Relaxed structures: HfGeSi4N8

Biaxial strain was applied to HfGeSi4N8 in the (001) plane. Positive strain is tensile. The atoms and the rest of the lattice relaxed, so that the only stress is the imposed one.

HfGeSi4N8 (I-4), -1.5% biaxial strain in the (001) plane, relaxed in PBE (VASP):
{"group": "I-4", "cell": {"a": 6.666, "c": 6.836}, "sites": [["Ge", "2a", 0, 0, 0], ["Hf", "2c", 0, 0.5, 0.25], ["N", "8g", 0.0391, 0.2331, 0.8436], ["N", "8g", 0.0418, 0.2568, 0.4174], ["Si", "8g", 0.1068, 0.7525, 0.6259]]}

HfGeSi4N8 (I-4), -3% biaxial strain in the (001) plane, relaxed in PBE (VASP):
{"group": "I-4", "cell": {"a": 6.565, "c": 6.982}, "sites": [["Ge", "2a", 0, 0, 0], ["Hf", "2c", 0, 0.5, 0.25], ["N", "8g", 0.038, 0.2315, 0.8412], ["N", "8g", 0.0408, 0.2586, 0.4198], ["Si", "8g", 0.1056, 0.7523, 0.6259]]}

HfGeSi4N8 (I-4), -4.5% biaxial strain in the (001) plane, relaxed in PBE (VASP):
{"group": "I-4", "cell": {"a": 6.463, "c": 7.124}, "sites": [["Ge", "2a", 0, 0, 0], ["Hf", "2c", 0, 0.5, 0.25], ["N", "8g", 0.0367, 0.2306, 0.8395], ["N", "8g", 0.0394, 0.2597, 0.4214], ["Si", "8g", 0.1037, 0.7522, 0.6259]]}

HfGeSi4N8 (I-4), -4.5% biaxial strain in the (001) plane, other dimensions held, relaxed in PBE (VASP):
{"group": "I-4", "cell": {"a": 6.463, "c": 6.684}, "sites": [["Ge", "2a", 0, 0, 0], ["Hf", "2c", 0, 0.5, 0.25], ["N", "8g", 0.0337, 0.2395, 0.8506], ["N", "8g", 0.0351, 0.2487, 0.4102], ["Si", "8g", 0.1031, 0.7521, 0.6266]]}
